Relaxed structures: Sr2SiO4

In Sr2SiO4, one Si atom in 4 was replaced by Be, Mg or Cd. All runs used one cell of 28 atoms, in which the atoms and the lattice relaxed.

Sr2SiO4 (P21/c), relaxed in r2SCAN+D3(BJ)-ATM:
{"group": "P2_1/c", "cell": {"a": 5.65, "b": 7.069, "c": 10.974, "beta": 117.87}, "sites": [["O", "4e", 0.1546, 0.6772, 0.6414], ["O", "4e", 0.2409, 0.6817, 0.4286], ["O", "4e", 0.2922, 0.0047, 0.5706], ["O", "4e", 0.3455, 0.2292, 0.8226], ["Si", "4e", 0.3392, 0.7213, 0.0812], ["Sr", "4e", 0.0303, 0.001, 0.3029], ["Sr", "4e", 0.3141, 0.1571, 0.0773]]}

Be substituting for Si in Sr2SiO4 (P21/c), 1 in 4, spin-polarized, relaxed in HSE06:
28
Lattice="5.6834 -0.0561 0.0589 -0.0697 7.1365 -0.0631 0.6353 -0.0924 9.6424" pbc="T T T"
O 1.258 3.574 0.634
O 3.846 5.781 0.691
Sr 1.331 5.981 0.691
Si 1.509 1.985 0.774
O 0.152 1.264 1.351
O 2.769 1.636 1.743
Sr 4.465 3.526 1.911
Sr 4.291 -0.011 2.961
O 0.288 5.317 3.048
O 2.909 4.711 3.434
Si 1.594 5.479 4.009
Sr 1.699 2.306 4.167
O 4.732 2.286 4.222
O 1.978 7.047 4.193
Sr 4.485 4.548 5.508
O 1.291 4.778 5.465
O 4.483 -0.061 5.618
Be 4.716 1.528 5.674
O 3.37 2.362 6.017
O 6.008 1.604 6.571
Sr 1.961 7.029 6.721
Sr 1.703 3.47 7.696
O 3.454 5.329 7.911
O 6.099 5.732 8.305
Sr 4.947 0.999 8.854
O 2.412 1.213 8.936
Si 4.739 5.006 8.861
O 5 3.413 8.966

Be substituting for Si in Sr2SiO4 (P21/c), 1 in 4, spin-polarized, relaxed in PBEsol:
28
Lattice="5.6378 -0.0639 0.0626 -0.0793 7.0914 -0.0704 0.6373 -0.1031 9.5796" pbc="T T T"
O 1.262 3.577 0.634
O 3.832 5.74 0.708
Sr 1.323 5.965 0.688
Si 1.501 1.977 0.766
O 0.137 1.259 1.358
O 2.771 1.595 1.723
Sr 4.434 3.486 1.897
Sr 4.266 -0.027 2.982
O 0.257 5.253 3.019
O 2.896 4.668 3.401
Si 1.57 5.432 3.975
Sr 1.675 2.308 4.126
O 1.929 7.019 4.135
O 4.694 2.273 4.174
O 1.287 4.734 5.446
Sr 4.441 4.532 5.48
O 4.433 -0.085 5.581
Be 4.633 1.49 5.623
O 3.301 2.348 5.986
O 5.946 1.577 6.531
Sr 1.971 6.985 6.65
Sr 1.706 3.446 7.647
O 3.416 5.295 7.867
O 6.081 5.676 8.244
Sr 4.914 0.94 8.813
Si 4.714 4.948 8.806
O 2.382 1.187 8.855
O 4.968 3.342 8.893

Be substituting for Si in Sr2SiO4 (P21/c), 1 in 4, spin-polarized, relaxed in r2SCAN:
28
Lattice="5.6624 -0.0627 0.0485 -0.0776 7.1277 -0.066 0.6155 -0.0973 9.6291" pbc="T T T"
O 1.275 3.577 0.645
O 3.869 5.767 0.691
Sr 1.33 5.99 0.701
Si 1.502 1.982 0.768
O 0.15 1.276 1.377
O 2.777 1.594 1.704
Sr 4.441 3.507 1.895
Sr 4.28 -0.031 2.977
O 0.257 5.267 3.056
O 2.891 4.712 3.408
Si 1.571 5.464 3.996
Sr 1.673 2.315 4.13
O 4.675 2.28 4.197
O 1.92 7.045 4.151
Sr 4.456 4.547 5.509
O 1.302 4.768 5.462
O 4.47 -0.071 5.619
Be 4.65 1.513 5.648
O 3.31 2.346 6.022
O 5.958 1.609 6.539
Sr 1.947 7.028 6.687
Sr 1.695 3.472 7.686
O 3.415 5.343 7.917
O 6.07 5.705 8.266
Sr 4.908 0.963 8.837
Si 4.713 4.988 8.84
O 2.344 1.206 8.909
O 4.953 3.388 8.923

Be substituting for Si in Sr2SiO4 (P21/c), 1 in 4, spin-polarized, relaxed in r2SCAN+D3(BJ)-ATM:
28
Lattice="5.6411 -0.0645 0.0457 -0.0798 7.1067 -0.0667 0.6087 -0.0985 9.595" pbc="T T T"
O 1.276 3.571 0.647
O 3.86 5.751 0.69
Sr 1.324 5.979 0.702
Si 1.497 1.976 0.764
O 0.148 1.274 1.38
O 2.773 1.577 1.691
Sr 4.421 3.491 1.883
Sr 4.265 -0.036 2.971
O 0.246 5.239 3.047
O 2.878 4.698 3.39
Si 1.56 5.446 3.979
Sr 1.66 2.312 4.106
O 1.901 7.027 4.127
O 4.645 2.272 4.178
O 1.299 4.751 5.446
Sr 4.436 4.53 5.492
O 4.462 -0.076 5.605
Be 4.625 1.506 5.625
O 3.287 2.334 6.002
O 5.932 1.607 6.511
Sr 1.936 7.01 6.656
Sr 1.686 3.462 7.659
O 3.394 5.333 7.889
O 6.046 5.684 8.23
Sr 4.884 0.95 8.802
Si 4.69 4.97 8.806
O 2.322 1.2 8.871
O 4.926 3.37 8.884

Mg substituting for Si in Sr2SiO4 (P21/c), 1 in 4, spin-polarized, relaxed in HSE06:
28
Lattice="5.756 -0.0445 0.1054 -0.0549 7.2293 -0.0984 0.7216 -0.1393 9.84" pbc="T T T"
O 1.278 3.571 0.643
O 3.898 5.891 0.692
Sr 1.396 6.011 0.661
Si 1.603 1.992 0.802
O 0.263 1.233 1.386
O 2.874 1.732 1.804
Sr 4.597 3.627 1.964
Sr 4.36 -0.013 2.952
O 0.363 5.494 3.035
O 2.939 4.796 3.463
Sr 1.826 2.411 4.122
Si 1.643 5.593 4.05
O 4.954 2.395 4.208
O 2.087 -0.047 4.354
O 4.067 6.913 5.388
O 1.272 4.911 5.493
Sr 4.555 4.596 5.565
Mg 4.829 1.432 5.887
O 3.292 2.559 6.04
Sr 2.018 7.01 6.925
O 6.228 1.504 7.106
Sr 1.786 3.426 7.885
O 3.64 5.325 8.082
O 6.296 5.706 8.553
Si 4.899 5.017 9.073
O 2.648 1.143 9.193
Sr 5.161 0.977 9.262
O 5.143 3.431 9.27

Mg substituting for Si in Sr2SiO4 (P21/c), 1 in 4, spin-polarized, relaxed in PBEsol:
28
Lattice="5.7129 -0.047 0.0996 -0.0585 7.166 -0.0733 0.7076 -0.1051 9.7876" pbc="T T T"
O 1.28 3.585 0.657
O 3.875 5.844 0.73
Sr 1.384 6 0.677
Si 1.594 1.994 0.8
O 0.239 1.231 1.373
O 2.87 1.702 1.797
Sr 4.576 3.585 1.972
Sr 4.337 -0.008 2.954
O 0.355 5.445 3.029
O 2.933 4.721 3.48
Sr 1.792 2.414 4.125
O 4.985 2.364 4.136
Si 1.631 5.528 4.06
O 2.059 -0.027 4.306
O 4.009 6.818 5.355
O 1.257 4.871 5.521
Sr 4.497 4.534 5.58
Mg 4.748 1.407 5.809
O 3.171 2.482 6.083
Sr 2.025 7.011 6.892
O 6.17 1.564 7.038
Sr 1.767 3.466 7.858
O 3.581 5.337 8.06
O 6.249 5.731 8.519
Si 4.856 5.016 9.043
O 2.606 1.17 9.128
Sr 5.11 0.989 9.205
O 5.109 3.417 9.209

Mg substituting for Si in Sr2SiO4 (P21/c), 1 in 4, spin-polarized, relaxed in r2SCAN:
28
Lattice="5.7443 -0.0481 0.0963 -0.0596 7.2138 -0.0798 0.7052 -0.1145 9.8231" pbc="T T T"
O 1.288 3.584 0.66
O 3.909 5.879 0.707
Sr 1.392 6.025 0.681
Si 1.599 1.999 0.803
O 0.258 1.248 1.402
O 2.878 1.711 1.787
Sr 4.587 3.614 1.963
Sr 4.351 -0.018 2.956
O 0.347 5.459 3.059
O 2.931 4.783 3.469
Sr 1.796 2.417 4.113
Si 1.632 5.571 4.064
O 4.942 2.384 4.178
O 2.058 -0.042 4.325
O 4.059 6.884 5.39
O 1.282 4.899 5.518
Sr 4.536 4.573 5.588
Mg 4.793 1.424 5.853
O 3.232 2.514 6.065
Sr 2.018 7.043 6.914
O 6.202 1.549 7.062
Sr 1.77 3.47 7.874
O 3.604 5.362 8.089
O 6.265 5.737 8.532
Si 4.876 5.039 9.063
Sr 5.136 0.992 9.234
O 2.601 1.171 9.172
O 5.118 3.448 9.234

Mg substituting for Si in Sr2SiO4 (P21/c), 1 in 4, spin-polarized, relaxed in r2SCAN+D3(BJ)-ATM:
28
Lattice="5.7253 -0.0489 0.0945 -0.0607 7.1894 -0.075 0.7004 -0.1081 9.7888" pbc="T T T"
O 1.289 3.581 0.663
O 3.898 5.862 0.71
Sr 1.386 6.014 0.686
Si 1.595 1.996 0.801
O 0.255 1.248 1.402
O 2.872 1.7 1.78
Sr 4.572 3.601 1.957
Sr 4.336 -0.019 2.946
O 0.34 5.436 3.054
O 2.922 4.767 3.457
Sr 1.785 2.413 4.096
Si 1.625 5.552 4.056
O 4.919 2.376 4.161
O 2.047 -0.037 4.309
O 4.045 6.853 5.374
O 1.281 4.879 5.509
Sr 4.52 4.549 5.577
Mg 4.775 1.415 5.83
O 3.212 2.495 6.051
Sr 2.012 7.031 6.891
O 6.18 1.555 7.034
Sr 1.761 3.47 7.848
O 3.587 5.357 8.061
O 6.244 5.728 8.501
Si 4.857 5.03 9.032
O 2.586 1.175 9.136
Sr 5.116 0.99 9.199
O 5.096 3.439 9.198

Cd substituting for Si in Sr2SiO4 (P21/c), 1 in 4, spin-polarized, relaxed in HSE06:
28
Lattice="5.7618 -0.0528 0.1238 -0.0653 7.2736 -0.1909 0.7525 -0.2668 10.0459" pbc="T T T"
O 1.271 3.537 0.649
O 3.914 5.914 0.605
Sr 1.411 6.009 0.653
Si 1.625 1.961 0.817
O 0.306 1.188 1.423
O 2.91 1.732 1.813
Sr 4.583 3.667 1.937
Sr 4.377 0.005 3.045
O 0.315 5.526 2.986
O 2.887 4.828 3.396
Si 1.602 5.638 4.001
Sr 1.83 2.428 4.07
O 4.989 2.409 4.188
O 2.042 -0.037 4.352
O 3.896 6.881 5.33
O 1.221 4.974 5.444
Sr 4.531 4.618 5.507
Cd 4.89 1.455 6.147
O 3.172 2.681 6.052
Sr 2.043 6.818 7.044
O 0.588 1.332 7.399
Sr 1.911 3.243 8.136
O 3.77 5.218 8.161
O 0.665 5.525 8.621
Si 4.971 4.868 9.211
O 2.716 0.982 9.423
O 5.124 3.277 9.47
Sr 5.201 0.785 9.578

Cd substituting for Si in Sr2SiO4 (P21/c), 1 in 4, spin-polarized, relaxed in PBEsol:
28
Lattice="5.7447 -0.0565 0.1045 -0.0711 7.1943 -0.1442 0.7199 -0.2033 9.9279" pbc="T T T"
O 1.278 3.553 0.651
O 3.897 5.852 0.664
Sr 1.404 5.987 0.672
Si 1.617 1.964 0.795
O 0.28 1.186 1.383
O 2.905 1.693 1.789
Sr 4.589 3.606 1.94
Sr 4.379 0.013 3.009
O 0.311 5.464 2.998
O 2.891 4.734 3.418
Si 1.599 5.547 4.023
Sr 1.808 2.41 4.056
O 5.06 2.367 4.076
O 2.029 -0.03 4.315
O 3.87 6.786 5.29
Sr 4.488 4.543 5.497
O 1.216 4.898 5.483
Cd 4.808 1.459 6.001
O 3.077 2.611 6.082
Sr 2.036 6.868 6.971
O 0.527 1.426 7.275
Sr 1.843 3.34 8.018
O 3.679 5.252 8.104
O 0.607 5.609 8.542
Si 4.914 4.894 9.129
O 2.663 1.047 9.27
O 5.106 3.292 9.345
Sr 5.138 0.825 9.431

Cd substituting for Si in Sr2SiO4 (P21/c), 1 in 4, spin-polarized, relaxed in r2SCAN:
28
Lattice="5.7646 -0.0587 0.1057 -0.0736 7.2405 -0.1418 0.7233 -0.2003 9.992" pbc="T T T"
O 3.92 5.886 0.647
O 1.286 3.552 0.667
Sr 1.407 6.016 0.691
Si 1.622 1.968 0.809
O 0.298 1.2 1.417
O 2.911 1.704 1.793
Sr 4.587 3.64 1.944
Sr 4.381 0.002 3.021
O 0.298 5.483 3.04
O 2.878 4.803 3.426
Si 1.589 5.596 4.047
Sr 1.806 2.423 4.055
O 5.017 2.394 4.122
O 2.012 -0.037 4.347
O 3.905 6.839 5.333
Sr 4.506 4.576 5.531
O 1.23 4.933 5.501
Cd 4.86 1.467 6.055
O 3.1 2.609 6.099
Sr 2.043 6.911 7.021
O 0.548 1.436 7.337
Sr 1.857 3.361 8.081
O 3.715 5.29 8.154
O 0.611 5.634 8.599
Si 4.938 4.933 9.181
O 2.665 1.057 9.355
O 5.115 3.337 9.4
Sr 5.168 0.844 9.5

Cd substituting for Si in Sr2SiO4 (P21/c), 1 in 4, spin-polarized, relaxed in r2SCAN+D3(BJ)-ATM:
28
Lattice="5.7498 -0.0593 0.1047 -0.0747 7.2122 -0.1258 0.7208 -0.1784 9.9477" pbc="T T T"
O 1.285 3.551 0.671
O 3.907 5.867 0.659
Sr 1.402 6.005 0.706
Si 1.618 1.968 0.806
O 0.296 1.2 1.416
O 2.905 1.698 1.788
Sr 4.576 3.627 1.943
Sr 4.366 0.001 3.004
O 0.29 5.458 3.05
O 2.868 4.786 3.422
Sr 1.797 2.419 4.04
O 4.998 2.39 4.103
Si 1.582 5.574 4.053
O 2 -0.03 4.338
O 3.896 6.801 5.317
Sr 4.494 4.547 5.525
O 1.233 4.908 5.507
Cd 4.854 1.447 6.019
O 3.084 2.572 6.09
Sr 2.045 6.924 7
O 0.552 1.469 7.303
Sr 1.846 3.39 8.043
O 3.702 5.3 8.122
O 0.606 5.655 8.571
Si 4.923 4.944 9.148
O 2.657 1.078 9.31
O 5.103 3.349 9.355
Sr 5.156 0.865 9.455
